Relaxed structures: InGa7P6Sb2

In InGa7P6Sb2, one Sb atom in 4 (next to 3 Ga and 1 In) was replaced by Ge, Sn or Te. All runs used one cell of 32 atoms, in which the atoms and the lattice relaxed.

InGa7P6Sb2 (Pm), relaxed in r2SCAN+rVV10:
{"group": "Pm", "cell": {"a": 8.004, "b": 4.0, "c": 11.973, "beta": 109.38}, "sites": [["Ga", "1a", 0.0158, 0, 0.0108], ["Ga", "1a", 0.489, 0, 0.0017], ["Ga", "1a", 0.7778, 0, 0.5055], ["Ga", "1b", 0.1281, 0.5, 0.7654], ["Ga", "1b", 0.3714, 0.5, 0.2351], ["Ga", "1b", 0.6219, 0.5, 0.7289], ["Ga", "1b", 0.8651, 0.5, 0.243], ["In", "1a", 0.2278, 0, 0.5071], ["P", "1a", 0.187, 0, 0.8839], ["P", "1a", 0.9181, 0, 0.3606], ["P", "1b", 0.0635, 0.5, 0.1274], ["P", "1b", 0.3073, 0.5, 0.6417], ["P", "1b", 0.5578, 0.5, 0.1179], ["P", "1b", 0.8309, 0.5, 0.6243], ["Sb", "1a", 0.4482, 0, 0.376], ["Sb", "1a", 0.6903, 0, 0.8706]]}

Ge substituting for Sb (next to 3 Ga and 1 In) in InGa7P6Sb2 (Pm), 1 in 4, relaxed in r2SCAN:
32
Lattice="0 -7.8482 0 8.0167 0 0.0053 -4.0011 3.9241 11.4242" pbc="T T T"
Ga 3.884 -3.924 0.047
Ga 3.899 0 0.021
Ga 0.109 -3.924 0.15
Ga 0.092 0 0.117
P 3.988 -5.896 1.381
P 3.988 -1.952 1.381
P 0.011 -5.898 1.485
P 0.011 -1.95 1.485
Ga 2.04 -6.03 2.729
Ga 2.04 -1.818 2.729
Ga 5.964 -5.902 2.791
Ga 5.964 -1.946 2.791
P 5.917 -3.924 4.141
P 5.924 0 4.153
Sb 2.09 -3.924 4.291
Ge 2.114 0 4.346
In -0.07 0 5.667
Ga 4.114 0 5.682
In -0.193 -3.924 5.79
Ga 4.204 -3.924 5.779
P 4.156 -1.942 7.126
P 4.156 1.942 7.126
P -0.106 -1.929 7.322
P -0.106 1.929 7.322
Ga 2.06 -1.954 8.277
Ga 2.06 1.954 8.277
Ga -2.039 -1.953 8.722
Ga -2.039 1.953 8.722
Sb 2.042 -3.924 9.97
Sb 2.045 0 10.004
P -2.041 -3.924 10.09
P -2.043 0 10.107

Ge substituting for Sb (next to 3 Ga and 1 In) in InGa7P6Sb2 (Pm), 1 in 4, relaxed in PBEsol:
32
Lattice="0 -7.8178 0 7.9938 0 0.005 -3.9901 3.9089 11.386" pbc="T T T"
Ga 3.872 -3.909 0.044
Ga 3.889 0 0.02
Ga 0.088 0 0.119
Ga 0.107 -3.909 0.152
P 3.979 -5.872 1.377
P 3.979 -1.946 1.377
P 0.009 -5.875 1.484
P 0.009 -1.943 1.484
Ga 2.034 -6.011 2.721
Ga 2.034 -1.806 2.721
Ga 5.947 -5.878 2.777
Ga 5.947 -1.939 2.777
P 5.9 -3.909 4.122
P 5.906 0 4.135
Sb 2.084 -3.909 4.28
Ge 2.11 0 4.346
In -0.08 0 5.648
Ga 4.113 0 5.669
In -0.196 -3.909 5.769
Ga 4.197 -3.909 5.761
P 4.152 -1.934 7.101
P 4.152 1.934 7.101
P -0.112 -1.92 7.296
P -0.112 1.92 7.296
Ga 2.056 -1.946 8.235
Ga 2.056 1.946 8.235
Ga -2.036 -1.947 8.699
Ga -2.036 1.947 8.699
Sb 2.036 -3.909 9.931
Sb 2.039 0 9.967
P -2.037 -3.909 10.06
P -2.04 0 10.075

Ge substituting for Sb (next to 3 Ga and 1 In) in InGa7P6Sb2 (Pm), 1 in 4, relaxed in r2SCAN+rVV10:
32
Lattice="0 -7.8212 0 7.9888 0 0.0053 -3.9871 3.9106 11.3834" pbc="T T T"
Ga 3.871 -3.911 0.045
Ga 3.887 0 0.018
Ga 0.089 0 0.119
Ga 0.107 -3.911 0.153
P 3.975 -5.875 1.374
P 3.975 -1.946 1.374
P 0.01 -5.878 1.483
P 0.01 -1.943 1.483
Ga 2.034 -6.011 2.722
Ga 2.034 -1.81 2.722
Ga 5.942 -5.882 2.778
Ga 5.942 -1.939 2.778
P 5.895 -3.911 4.121
P 5.901 0 4.134
Sb 2.083 -3.911 4.277
Ge 2.109 0 4.334
In -0.073 0 5.645
Ga 4.104 0 5.664
In -0.196 -3.911 5.768
Ga 4.192 -3.911 5.759
P 4.145 -1.935 7.1
P 4.145 1.935 7.1
P -0.109 -1.921 7.298
P -0.109 1.921 7.298
Ga 2.055 -1.947 8.242
Ga 2.055 1.947 8.242
Ga -2.034 -1.946 8.695
Ga -2.034 1.946 8.695
Sb 2.036 -3.911 9.931
Sb 2.039 0 9.966
P -2.035 -3.911 10.055
P -2.038 0 10.073

Sn substituting for Sb (next to 3 Ga and 1 In) in InGa7P6Sb2 (Pm), 1 in 4, relaxed in r2SCAN:
32
Lattice="0 -7.9387 0 8.0116 0 0.011 -3.9904 3.9694 11.4695" pbc="T T T"
Ga 3.921 0 0.028
Ga 0.074 -3.969 0.099
Ga 0.074 0 0.119
P 4.009 -5.943 1.352
P 4.009 -1.996 1.352
P -0.013 -5.945 1.451
P -0.013 -1.993 1.451
Ga 2.034 -5.997 2.647
Ga 2.034 -1.941 2.647
Ga 5.958 -5.954 2.808
Ga 5.958 -1.985 2.808
P 5.921 -3.969 4.161
P 5.906 0 4.161
Sb 2.093 -3.969 4.31
Sn 2.106 0 4.356
In -0.193 -3.969 5.821
Ga 4.218 -3.969 5.81
In -0.182 0 5.82
Ga 4.205 0 5.844
P 4.176 -1.994 7.19
P 4.176 1.994 7.19
P -0.11 -1.987 7.372
P -0.11 1.987 7.372
Ga 2.069 -1.99 8.354
Ga 2.069 1.99 8.354
Ga -2.025 -1.999 8.792
Ga -2.025 1.999 8.792
Sb 2.054 -3.969 9.993
Sb 2.055 0 9.974
P -2.029 0 10.139
P -2.026 -3.969 10.168
Ga -0.071 0 11.472

Sn substituting for Sb (next to 3 Ga and 1 In) in InGa7P6Sb2 (Pm), 1 in 4, relaxed in PBEsol:
32
Lattice="0 -7.9106 0 7.9851 0 0.0104 -3.978 3.9553 11.4277" pbc="T T T"
Ga 3.911 0 0.029
Ga 0.072 -3.955 0.102
Ga 0.07 0 0.123
P 3.998 -5.921 1.347
P 3.998 -1.989 1.347
P -0.016 -5.924 1.448
P -0.016 -1.986 1.448
Ga 2.027 -5.982 2.642
Ga 2.027 -1.928 2.642
Ga 5.938 -5.932 2.794
Ga 5.938 -1.978 2.794
P 5.902 -3.955 4.14
P 5.883 0 4.138
Sb 2.087 -3.955 4.298
Sn 2.1 0 4.359
In -0.197 -3.955 5.796
Ga 4.21 -3.955 5.789
In -0.195 0 5.797
Ga 4.204 0 5.828
P 4.17 -1.988 7.163
P 4.17 1.988 7.163
P -0.116 -1.98 7.343
P -0.116 1.98 7.343
Ga 2.063 -1.982 8.307
Ga 2.063 1.982 8.307
Ga -2.021 -1.993 8.767
Ga -2.021 1.993 8.767
Sb 2.046 -3.955 9.948
Sb 2.048 0 9.931
P -2.021 -3.955 10.137
P -2.025 0 10.103
Ga -0.072 0 11.429

Sn substituting for Sb (next to 3 Ga and 1 In) in InGa7P6Sb2 (Pm), 1 in 4, relaxed in r2SCAN+rVV10:
32
Lattice="0 -7.9075 0 7.983 0 0.011 -3.9762 3.9538 11.4305" pbc="T T T"
Ga 3.909 0 0.027
Ga 0.072 -3.954 0.102
Ga 0.071 0 0.122
P 3.996 -5.919 1.346
P 3.996 -1.988 1.346
P -0.015 -5.922 1.449
P -0.015 -1.986 1.449
Ga 2.028 -5.975 2.64
Ga 2.028 -1.933 2.64
Ga 5.936 -5.931 2.796
Ga 5.936 -1.977 2.796
P 5.899 -3.954 4.142
P 5.882 0 4.142
Sb 2.086 -3.954 4.298
Sn 2.099 0 4.347
In -0.196 -3.954 5.799
Ga 4.206 -3.954 5.79
In -0.186 0 5.799
Ga 4.194 0 5.826
P 4.165 -1.987 7.165
P 4.165 1.987 7.165
P -0.112 -1.979 7.349
P -0.112 1.979 7.349
Ga 2.063 -1.983 8.318
Ga 2.063 1.983 8.318
Ga -2.02 -1.991 8.767
Ga -2.02 1.991 8.767
Sb 2.049 0 9.937
Sb 2.048 -3.954 9.956
P -2.021 -3.954 10.137
P -2.024 0 10.106
Ga -0.07 0 11.431

Te substituting for Sb (next to 3 Ga and 1 In) in InGa7P6Sb2 (Pm), 1 in 4, relaxed in r2SCAN:
32
Lattice="0 -8.0162 0 8.1349 0 0.0186 -4.0403 4.0081 11.2505" pbc="T T T"
Ga 3.961 -4.008 0.024
Ga 0.094 -4.008 0.124
Ga 0.093 0 0.105
P 4.058 -6.024 1.341
P 4.058 -1.992 1.341
P 0 -6.024 1.442
P 0 -1.992 1.442
Ga 2.066 -5.939 2.592
Ga 2.066 -2.077 2.592
Ga 6.047 -6 2.724
Ga 6.047 -2.016 2.724
P 6.007 -4.008 4.071
P 6.002 0 4.053
Sb 2.133 -4.008 4.292
Te 2.131 0 4.257
In -0.22 -4.008 5.703
Ga 4.31 -4.008 5.712
In -0.287 0 5.75
Ga 4.373 0 5.758
P 4.239 -2.008 7.054
P 4.239 2.008 7.054
P -0.083 -2.01 7.234
P -0.083 2.01 7.234
Ga 2.117 -1.997 8.205
Ga 2.117 1.997 8.205
Ga -2.047 -1.993 8.605
Ga -2.047 1.993 8.605
Sb 2.104 -4.008 9.813
Sb 2.101 0 9.833
P -2.05 -4.008 9.937
P -2.051 0 9.957
Ga -0.075 -4.008 11.254

Te substituting for Sb (next to 3 Ga and 1 In) in InGa7P6Sb2 (Pm), 1 in 4, relaxed in PBEsol:
32
Lattice="0 -8.0087 0 8.0883 0 0.0284 -4.0035 4.0043 11.2306" pbc="T T T"
Ga 3.935 -4.004 0.034
Ga 0.089 -4.004 0.128
Ga 0.09 0 0.107
P 4.042 -6.019 1.34
P 4.042 -1.99 1.34
P -0.002 -6.018 1.434
P -0.002 -1.99 1.434
Ga 2.054 -5.933 2.597
Ga 2.054 -2.076 2.597
Ga 6.015 -5.994 2.733
Ga 6.015 -2.014 2.733
P 5.975 0 4.048
P 5.98 -4.004 4.067
Sb 2.126 -4.004 4.297
Te 2.123 0 4.253
In -0.222 -4.004 5.7
Ga 4.297 -4.004 5.715
In -0.281 0 5.743
Ga 4.352 0 5.756
P 4.232 -2.007 7.047
P 4.232 2.007 7.047
P -0.072 -2.008 7.221
P -0.072 2.008 7.221
Ga 2.118 -1.994 8.192
Ga 2.118 1.994 8.192
Ga -2.027 -1.99 8.599
Ga -2.027 1.99 8.599
Sb 2.104 -4.004 9.795
Sb 2.101 0 9.818
P -2.025 -4.004 9.919
P -2.028 0 9.941
Ga -0.063 -4.004 11.241

Te substituting for Sb (next to 3 Ga and 1 In) in InGa7P6Sb2 (Pm), 1 in 4, relaxed in r2SCAN+rVV10:
32
Lattice="0 -7.9839 0 8.1231 0 0.0194 -4.0332 3.992 11.1801" pbc="T T T"
Ga 3.957 -3.992 0.022
Ga 0.092 -3.992 0.128
Ga 0.091 0 0.107
P 4.052 -6.001 1.333
P 4.052 -1.983 1.333
P 0 -6 1.439
P 0 -1.984 1.439
Ga 2.065 -5.916 2.581
Ga 2.065 -2.068 2.581
Ga 6.038 -5.977 2.699
Ga 6.038 -2.007 2.699
P 5.997 -3.992 4.038
P 5.992 0 4.02
Te 2.129 0 4.244
Sb 2.131 -3.992 4.277
In -0.226 -3.992 5.666
Ga 4.309 -3.992 5.676
In -0.293 0 5.712
Ga 4.374 0 5.721
P 4.238 -1.999 7.011
P 4.238 1.999 7.011
P -0.084 -2.002 7.193
P -0.084 2.002 7.193
Ga 2.116 -1.989 8.143
Ga 2.116 1.989 8.143
Ga -2.045 -1.985 8.554
Ga -2.045 1.985 8.554
Sb 2.104 -3.992 9.75
Sb 2.102 0 9.771
P -2.047 -3.992 9.877
P -2.048 0 9.9
Ga -0.072 -3.992 11.179
